Relaxed structures: Hf2Fe3Sn

One point defect at a time was put into Hf2Fe3Sn: Fe vacancy; Hf vacancy. The perfect cell has 36 atoms. Its lattice was held, and the atoms relaxed.

Hf2Fe3Sn (P63/mmc), spin-polarized, relaxed in r2SCAN:
{"group": "P6_3/mmc", "cell": {"a": 5.109, "c": 8.474}, "sites": [["Fe", "6h", 0.1769, 0.3537, 0.75], ["Hf", "4f", "1/3", "2/3", 0.0681], ["Sn", "2a", 0, 0, 0]]}

A neutral Fe vacancy in Hf2Fe3Sn (P63/mmc), 36-atom cell, spin-polarized, relaxed in r2SCAN:
{"group": "Amm2", "cell": {"a": 8.474, "b": 15.326, "c": 8.848}, "sites": [["Fe", "2a", 0, 0, 0.163], ["Fe", "4d", 0, 0.078, 0.9246], ["Fe", "4d", 0, 0.0857, 0.4198], ["Fe", "4d", 0, 0.1674, 0.6559], ["Fe", "4d", 0, 0.2432, 0.4215], ["Fe", "4e", 0.5, 0.0775, 0.7395], ["Fe", "4e", 0.5, 0.0916, 0.2313], ["Fe", "4e", 0.5, 0.1692, 0.0064], ["Fe", "4e", 0.5, 0.2461, 0.2424], ["Hf", "4c", 0.1783, 0, 0.6692], ["Hf", "4c", 0.3172, 0, 0.999], ["Hf", "8f", 0.1831, 0.1643, 0.169], ["Hf", "8f", 0.316, 0.1696, 0.5024], ["Sn", "4c", 0.2668, 0, 0.3436], ["Sn", "8f", 0.249, 0.1665, 0.8332]]}

A neutral Fe vacancy in Hf2Fe3Sn (P63/mmc), 36-atom cell, spin-polarized, relaxed in PBEsol:
{"group": "Amm2", "cell": {"a": 8.229, "b": 15.165, "c": 8.756}, "sites": [["Fe", "2b", 0.5, 0, 0.5052], ["Fe", "4d", 0, 0.0739, 0.9259], ["Fe", "4d", 0, 0.0926, 0.4367], ["Fe", "4d", 0, 0.1681, 0.6603], ["Fe", "4d", 0, 0.2437, 0.4261], ["Fe", "4e", 0.5, 0.0769, 0.7399], ["Fe", "4e", 0.5, 0.0869, 0.2465], ["Fe", "4e", 0.5, 0.1666, 0.014], ["Fe", "4e", 0.5, 0.242, 0.2443], ["Hf", "4c", 0.1824, 0, 0.6653], ["Hf", "4c", 0.3204, 0, 0.9965], ["Hf", "8f", 0.1832, 0.1702, 0.1644], ["Hf", "8f", 0.3191, 0.1641, 0.4975], ["Sn", "4c", 0.2317, 0, 0.3222], ["Sn", "8f", 0.2509, 0.1664, 0.8345]]}

A neutral Hf vacancy in Hf2Fe3Sn (P63/mmc), 36-atom cell, spin-polarized, relaxed in r2SCAN:
{"group": "P31m", "cell": {"a": 8.848, "c": 8.474}, "sites": [["Fe", "3c", 0, 0.1576, 0.7455], ["Fe", "3c", 0, 0.5086, 0.25], ["Fe", "6d", 0.1566, 0.8167, 0.251], ["Fe", "6d", 0.1758, 0.5119, 0.7514], ["Hf", "1a", 0, 0, 0.4037], ["Hf", "2b", "1/3", "2/3", 0.065], ["Hf", "2b", "1/3", "2/3", 0.4344], ["Hf", "3c", 0, 0.6697, 0.5699], ["Hf", "3c", 0, 0.676, 0.9383], ["Sn", "3c", 0, 0.3273, 0.0023], ["Sn", "3c", 0, 0.3336, 0.4989]]}

A neutral Hf vacancy in Hf2Fe3Sn (P63/mmc), 36-atom cell, spin-polarized, relaxed in PBEsol:
{"group": "P31m", "cell": {"a": 8.756, "c": 8.229}, "sites": [["Fe", "3c", 0, 0.1522, 0.7438], ["Fe", "3c", 0, 0.509, 0.2486], ["Fe", "6d", 0.156, 0.8121, 0.2524], ["Fe", "6d", 0.1773, 0.5136, 0.7528], ["Hf", "1a", 0, 0, 0.3891], ["Hf", "2b", "1/3", "2/3", 0.0669], ["Hf", "2b", "1/3", "2/3", 0.4331], ["Hf", "3c", 0, 0.6704, 0.5721], ["Hf", "3c", 0, 0.671, 0.9364], ["Sn", "3c", 0, 0.3206, 0.0029], ["Sn", "3c", 0, 0.3326, 0.4999]]}
